Relaxed structures: Pt3S2Se4

In Pt3S2Se4, one Pt atom in 12 (next to 6 Se) was replaced by Al, Ga or Sn. All runs used one cell of 36 atoms, in which the atoms and the lattice relaxed.

Pt3S2Se4 (P-3m1), relaxed in PBE+D3(BJ) (VASP):
{"group": "P-3m1", "cell": {"a": 3.706, "c": 14.27}, "sites": [["Pt", "1b", 0, 0, 0.5], ["Pt", "2c", 0, 0, 0.173], ["S", "2d", "1/3", "2/3", 0.5804], ["Se", "2d", "1/3", "2/3", 0.265], ["Se", "2d", "1/3", "2/3", 0.9191]]}

Al substituting for Pt (next to 6 Se) in Pt3S2Se4 (P-3m1), 1 in 12, relaxed in PBE+D3(BJ) (VASP):
{"group": "P3m1", "cell": {"a": 7.38, "c": 14.471}, "sites": [["Al", "1a", 0, 0, 0.8269], ["Pt", "1a", 0, 0, 0.173], ["Pt", "1a", 0, 0, 0.4992], ["Pt", "3d", 0.0001, 0.5001, 0.8278], ["Pt", "3d", 0.0004, 0.5002, 0.4984], ["Pt", "3d", 0.5002, 0.0004, 0.1739], ["S", "1b", "1/3", "2/3", 0.4183], ["S", "1c", "2/3", "1/3", 0.5781], ["S", "3d", 0.167, 0.334, 0.5787], ["S", "3d", 0.3333, 0.1667, 0.4195], ["Se", "1b", "1/3", "2/3", 0.083], ["Se", "1b", "1/3", "2/3", 0.7373], ["Se", "1c", "2/3", "1/3", 0.2657], ["Se", "1c", "2/3", "1/3", 0.9181], ["Se", "3d", 0.1666, 0.3332, 0.2644], ["Se", "3d", 0.1673, 0.3347, 0.9209], ["Se", "3d", 0.334, 0.167, 0.082], ["Se", "3d", 0.3352, 0.1676, 0.7346]]}

Ga substituting for Pt (next to 6 Se) in Pt3S2Se4 (P-3m1), 1 in 12, relaxed in PBE+D3(BJ) (VASP):
{"group": "P3m1", "cell": {"a": 7.395, "c": 14.406}, "sites": [["Ga", "1a", 0, 0, 0.8259], ["Pt", "1a", 0, 0, 0.1728], ["Pt", "1a", 0, 0, 0.4994], ["Pt", "3d", 0.0001, 0.5, 0.8278], ["Pt", "3d", 0.0006, 0.5003, 0.4987], ["Pt", "3d", 0.5003, 0.0007, 0.1737], ["S", "1b", "1/3", "2/3", 0.4181], ["S", "1c", "2/3", "1/3", 0.5791], ["S", "3d", 0.167, 0.334, 0.5789], ["S", "3d", 0.3337, 0.1669, 0.4198], ["Se", "1b", "1/3", "2/3", 0.0821], ["Se", "1b", "1/3", "2/3", 0.737], ["Se", "1c", "2/3", "1/3", 0.266], ["Se", "1c", "2/3", "1/3", 0.9186], ["Se", "3d", 0.1668, 0.3335, 0.2642], ["Se", "3d", 0.1696, 0.3392, 0.9218], ["Se", "3d", 0.334, 0.167, 0.0818], ["Se", "3d", 0.3404, 0.1702, 0.7336]]}

Sn substituting for Pt (next to 6 Se) in Pt3S2Se4 (P-3m1), 1 in 12, relaxed in PBE+D3(BJ) (VASP):
{"group": "P3m1", "cell": {"a": 7.422, "c": 14.568}, "sites": [["Pt", "1a", 0, 0, 0.1755], ["Pt", "1a", 0, 0, 0.4971], ["Pt", "3d", 0, 0.5, 0.8273], ["Pt", "3d", 0.0007, 0.5004, 0.4961], ["Pt", "3d", 0.5004, 0.0008, 0.1768], ["S", "1b", "1/3", "2/3", 0.4171], ["S", "1c", "2/3", "1/3", 0.5736], ["S", "3d", 0.1671, 0.3342, 0.5756], ["S", "3d", 0.3331, 0.1666, 0.4182], ["Se", "1b", "1/3", "2/3", 0.0881], ["Se", "1b", "1/3", "2/3", 0.736], ["Se", "1c", "2/3", "1/3", 0.2673], ["Se", "1c", "2/3", "1/3", 0.9186], ["Se", "3d", 0.1664, 0.3329, 0.266], ["Se", "3d", 0.1759, 0.3518, 0.9242], ["Se", "3d", 0.3345, 0.1672, 0.0857], ["Se", "3d", 0.3529, 0.1765, 0.7304], ["Sn", "1a", 0, 0, 0.8261]]}
